Orthorhombic Pt5NiSi3 from first principles

The starting structure is that of Pt2Si (P-62m), with 1/6 of the Pt replaced by Ni in one ordered arrangement.

Structure relaxed by PBEsol in the program VASP. Relaxed separately: the machine-learned potential PET-OMat-S.

Computing times, on virtual CPUs of a shared server
Method | k-points | One run
PBEsol (VASP) | 9×6×6 | 2.5 min on 1 CPU
r2SCAN (VASP) | 9×6×6 | 3.7 min on 4 CPUs
PET-OMat-S | n/a | under 1 s on 1 CPU
One run is the wall time to compute the 9-atom cell from scratch, at fixed geometry with those k-points, plus any analysis of its bands, orbitals and charges, which differs between methods.

The density of states is a broadened average over interpolated bands, and can be 20% or more from the value at the Fermi level itself. The properties listed below are for a state with no moment on Ni.

{"space_group": "Amm2 (No. 38)", "abc_angstrom": [3.485, 11.263, 6.396], "angles": [90, 90, 90], "sites": [["Si", "4d", 0, 0.1705, 0.497], ["Si", "2b", 0.5, 0, 0.9959], ["Ni", "2b", 0.5, 0, 0.6185], ["Pt", "4e", 0.5, 0.1907, 0.1965], ["Pt", "4d", 0, 0.3684, 0.3556], ["Pt", "2a", 0, 0, 0.2873]]}

At 0 K, PBEsol finds no imaginary vibration at the zone centre, though PET-OMat-S finds almost no stiffness against one strain.

Property | PBEsol | PET-OMat-S
Formation energy (eV/atom) | −0.651 | −0.605
Volume per atom (Å³) | 13.95 | 14.43
Bulk modulus (GPa) | 232 | n/a
Density of states at E_F (states/eV per atom) | 0.22 | n/a
Shear modulus (GPa) | 47 | n/a
Debye temperature from elasticity (K) | 250 | n/a
Highest phonon at Γ (cm⁻¹) | 424 | 415

It has no band gap in PBEsol, and the states at the Fermi level are mainly Pt d and Ni d.